Relaxed structures: Ga2Se5

In Ga2Se5, a fraction x of the Se atoms was replaced by S. Every composition used one cell of 7 atoms with 5 of these sites, and the atoms and the lattice relaxed.

Ga2Se3S2 (Cm), unstable to distortion according to a learned potential, relaxed in rVV10 (our DFT code):
{"group": "Cm", "cell": {"a": 12.308, "b": 3.749, "c": 9.031, "beta": 125.35}, "sites": [["Ga", "2a", 0.1184, 0.5, 0.3939], ["Ga", "2a", 0.3807, 0, 0.6014], ["S", "2a", 0.002, 0, 0.9979], ["S", "2a", 0.3196, 0.5, 0.4051], ["Se", "2a", 0.091, 0.5, 0.8919], ["Se", "2a", 0.1772, 0, 0.6078], ["Se", "2a", 0.4111, 0, 0.1019]]}

Ga2Se3S2 (Cm), unstable to distortion according to a learned potential, relaxed in LDA (VASP):
{"group": "Cm", "cell": {"a": 11.926, "b": 3.64, "c": 8.662, "beta": 125.46}, "sites": [["Ga", "2a", 0.1185, 0.5, 0.3925], ["Ga", "2a", 0.3807, 0, 0.6028], ["S", "2a", 0.0018, 0, 0.998], ["S", "2a", 0.3195, 0.5, 0.4016], ["Se", "2a", 0.095, 0.5, 0.8965], ["Se", "2a", 0.1775, 0, 0.6117], ["Se", "2a", 0.4069, 0, 0.097]]}

Ga2Se3S2 (Cm), unstable to distortion according to a learned potential, relaxed in HSE06+D3(BJ) (our DFT code):
{"group": "Cm", "cell": {"a": 12.036, "b": 3.628, "c": 8.7, "beta": 125.23}, "sites": [["Ga", "2a", 0.1199, 0.5, 0.3933], ["Ga", "2a", 0.38, 0, 0.6015], ["S", "2a", 0.0011, 0, 0.9982], ["S", "2a", 0.3191, 0.5, 0.401], ["Se", "2a", 0.0901, 0.5, 0.8935], ["Se", "2a", 0.1787, 0, 0.6111], ["Se", "2a", 0.4111, 0, 0.1014]]}

Ga2Se2S3 (C2/m), unstable to distortion according to a learned potential, relaxed in rVV10 (our DFT code):
{"group": "C2/m", "cell": {"a": 12.162, "b": 3.698, "c": 8.939, "beta": 125.12}, "sites": [["Ga", "4i", 0.1197, 0.5, 0.3992], ["S", "2a", 0, 0, 0], ["S", "4i", 0.1804, 0, 0.5975], ["Se", "4i", 0.091, 0.5, 0.8921]]}

Ga2Se2S3 (C2/m), unstable to distortion according to a learned potential, relaxed in LDA (VASP):
{"group": "C2/m", "cell": {"a": 11.829, "b": 3.594, "c": 8.566, "beta": 125.39}, "sites": [["Ga", "4i", 0.1199, 0.5, 0.3979], ["S", "2a", 0, 0, 0], ["S", "4i", 0.1814, 0, 0.6021], ["Se", "4i", 0.0952, 0.5, 0.8974]]}

Ga2Se2S3 (C2/m), unstable to distortion according to a learned potential, relaxed in r2SCAN+D4 (VASP):
{"group": "C2/m", "cell": {"a": 12.231, "b": 3.625, "c": 8.871, "beta": 125.76}, "sites": [["Ga", "4i", 0.1225, 0.5, 0.3986], ["S", "2a", 0, 0, 0], ["S", "4i", 0.1816, 0, 0.5958], ["Se", "4i", 0.086, 0.5, 0.8907]]}

Ga2Se2S3 (C2/m), unstable to distortion according to a learned potential, relaxed in HSE06+D3(BJ) (our DFT code):
{"group": "C2/m", "cell": {"a": 11.939, "b": 3.586, "c": 8.619, "beta": 125.14}, "sites": [["Ga", "4i", 0.1209, 0.5, 0.3987], ["S", "2a", 0, 0, 0], ["S", "4i", 0.1817, 0, 0.6014], ["Se", "4i", 0.0904, 0.5, 0.8937]]}

Ga2SeS4 (C2/m), unstable to distortion according to a learned potential, relaxed in rVV10 (our DFT code):
{"group": "C2/m", "cell": {"a": 11.908, "b": 3.685, "c": 8.906, "beta": 125.14}, "sites": [["Ga", "4i", 0.1172, 0.5, 0.3964], ["S", "4i", 0.084, 0.5, 0.8823], ["S", "4i", 0.1765, 0, 0.5943], ["Se", "2a", 0, 0, 0]]}

Ga2SeS4 (C2/m), unstable to distortion according to a learned potential, relaxed in LDA (VASP):
{"group": "C2/m", "cell": {"a": 11.551, "b": 3.586, "c": 8.523, "beta": 125.27}, "sites": [["Ga", "4i", 0.1172, 0.5, 0.3956], ["S", "4i", 0.089, 0.5, 0.8872], ["S", "4i", 0.1776, 0, 0.5996], ["Se", "2a", 0, 0, 0]]}

Ga2SeS4 (C2/m), unstable to distortion according to a learned potential, relaxed in HSE06+D3(BJ) (our DFT code):
{"group": "C2/m", "cell": {"a": 11.693, "b": 3.585, "c": 8.589, "beta": 125.24}, "sites": [["Ga", "4i", 0.1182, 0.5, 0.3959], ["S", "4i", 0.085, 0.5, 0.8852], ["S", "4i", 0.178, 0, 0.5982], ["Se", "2a", 0, 0, 0]]}

Ga2S5 (C2/m), unstable to distortion according to a learned potential, relaxed in rVV10 (our DFT code):
{"group": "C2/m", "cell": {"a": 11.929, "b": 3.616, "c": 8.735, "beta": 125.22}, "sites": [["Ga", "4i", 0.1168, 0.5, 0.3926], ["S", "2a", 0, 0, 0], ["S", "4i", 0.0833, 0.5, 0.8924], ["S", "4i", 0.1767, 0, 0.5975]]}

Ga2S5 (C2/m), unstable to distortion according to a learned potential, relaxed in LDA (VASP):
{"group": "C2/m", "cell": {"a": 11.558, "b": 3.515, "c": 8.365, "beta": 125.26}, "sites": [["Ga", "4i", 0.1168, 0.5, 0.3915], ["S", "2a", 0, 0, 0], ["S", "4i", 0.0878, 0.5, 0.8976], ["S", "4i", 0.1775, 0, 0.6027]]}

Ga2S5 (C2/m), unstable to distortion according to a learned potential, relaxed in r2SCAN+D4 (VASP):
{"group": "C2/m", "cell": {"a": 11.952, "b": 3.55, "c": 8.633, "beta": 125.6}, "sites": [["Ga", "4i", 0.1197, 0.5, 0.3923], ["S", "2a", 0, 0, 0], ["S", "4i", 0.0793, 0.5, 0.8912], ["S", "4i", 0.1778, 0, 0.5966]]}

Ga2S5 (C2/m), unstable to distortion according to a learned potential, relaxed in HSE06+D3(BJ) (our DFT code):
{"group": "C2/m", "cell": {"a": 11.708, "b": 3.512, "c": 8.455, "beta": 125.21}, "sites": [["Ga", "4i", 0.1179, 0.5, 0.3917], ["S", "2a", 0, 0, 0], ["S", "4i", 0.0832, 0.5, 0.8951], ["S", "4i", 0.1776, 0, 0.6006]]}
